Relaxed structures: NaAuF4

Biaxial strain was applied to NaAuF4 in the (110) plane. Positive strain is tensile. The atoms and the rest of the lattice relaxed, so that the only stress is the imposed one.

NaAuF4 (I4/mcm), -1% biaxial strain in the (110) plane, relaxed in PBE (Quantum ESPRESSO):
{"group": "Fmmm", "cell": {"a": 8.131, "b": 8.261, "c": 10.587}, "sites": [["Au", "4a", 0, 0, 0], ["Au", "4b", 0, 0, 0.5], ["F", "16m", 0, 0.1703, 0.1295], ["F", "16n", 0.1716, 0, 0.3697], ["Na", "8f", 0.25, 0.25, 0.25]]}

NaAuF4 (I4/mcm), +1% biaxial strain in the (110) plane, relaxed in PBE (Quantum ESPRESSO):
{"group": "Fmmm", "cell": {"a": 8.169, "b": 8.295, "c": 10.801}, "sites": [["Au", "4a", 0, 0, 0], ["Au", "4b", 0, 0, 0.5], ["F", "16m", 0, 0.1689, 0.1278], ["F", "16n", 0.1702, 0, 0.3715], ["Na", "8f", 0.25, 0.25, 0.25]]}

NaAuF4 (I4/mcm), +2% biaxial strain in the (110) plane, relaxed in PBE (Quantum ESPRESSO):
{"group": "Fmmm", "cell": {"a": 8.13, "b": 8.377, "c": 10.908}, "sites": [["Au", "4a", 0, 0, 0], ["Au", "4b", 0, 0, 0.5], ["F", "16m", 0, 0.1675, 0.1267], ["F", "16n", 0.1701, 0, 0.3721], ["Na", "8f", 0.25, 0.25, 0.25]]}

NaAuF4 (I4/mcm), +2% biaxial strain in the (110) plane, other dimensions held, relaxed in PBE (Quantum ESPRESSO):
{"group": "Fmmm", "cell": {"a": 8.213, "b": 8.377, "c": 10.908}, "sites": [["Au", "4a", 0, 0, 0], ["Au", "4b", 0, 0, 0.5], ["F", "16m", 0, 0.1672, 0.1268], ["F", "16n", 0.169, 0, 0.3724], ["Na", "8f", 0.25, 0.25, 0.25]]}
